Relaxed structures: Sb4P3Cl3

The amount of S in Sb4P3Cl3 was varied, by putting it in place of one Cl atom (site 6 of 6) in cells of 40 and 20 atoms. In each cell the atoms and the lattice relaxed.

S substituting for Cl (site 6 of 6) in Sb4P3Cl3 (Pm), 8.33% S, relaxed in PBE+D3(BJ):
40
Lattice="0 -7.67 0 11.4696 0 -0.1812 -0.1862 3.835 11.2748" pbc="T T T"
Sb 3.917 -5.752 0.236
Sb 4.038 -1.917 0.184
Cl 10.154 -5.752 0.445
Cl 10.035 -1.917 0.493
P 5.353 -3.868 1.31
P 5.353 0.033 1.31
Sb 0.916 -3.815 2.081
Sb 0.916 -0.02 2.081
P 2.64 -1.917 2.438
P 2.594 -5.752 2.459
Cl 8.216 -3.832 2.939
Cl 8.216 -0.003 2.939
Sb 5.128 -5.752 3.657
Sb 5.125 -1.917 3.678
P 11.109 -5.752 4.055
P 11.102 -1.917 4.066
Sb 9.626 -3.835 4.99
Sb 9.626 0 4.99
P 3.829 -3.839 5.065
P 3.829 0.004 5.065
Cl 6.85 -1.917 5.729
Cl 6.85 1.917 5.697
Sb 2.008 -1.917 5.757
Sb 1.984 1.917 5.779
Cl 0.502 -3.844 7.183
Cl 0.502 0.009 7.183
Sb 4.801 -3.844 7.465
Sb 4.801 0.009 7.465
P 3.175 -1.917 8.147
P 3.173 1.917 8.166
P 8.851 -3.821 8.632
P 8.851 -0.014 8.632
Sb 10.505 -1.917 9.195
Sb 10.455 1.917 9.155
Cl 6.375 -1.917 9.733
S 6.388 1.917 9.815
Cl 1.305 -3.866 10.85
Cl 1.305 0.031 10.85
Sb 7.631 0.084 10.981
Sb 7.631 3.751 10.981

S substituting for Cl (site 6 of 6) in Sb4P3Cl3 (Pm), 16.7% S, relaxed in PBE+D3(BJ):
20
Lattice="0 3.7952 0 -0.3231 0 11.5103 11.4208 0 -0.3235" pbc="T T T"
Sb 3.969 1.898 0.208
Cl 10.06 1.898 0.28
P 5.338 0 1.406
Sb 0.833 0 2.074
P 2.531 1.898 2.418
Cl 8.364 0 2.884
Sb 4.945 1.898 3.617
P 11.132 1.898 4.077
Sb 9.595 0 5.004
P 3.643 0 5.138
Cl 6.776 1.898 5.628
Sb 1.936 1.898 5.966
Cl 0.409 0 7.419
Sb 4.811 0 7.474
P 3.21 1.898 8.276
P 8.621 0 8.687
Sb 10.261 1.898 9.256
S 6.042 1.898 9.961
Sb 7.371 0 10.999
Cl 1.13 0 11.097
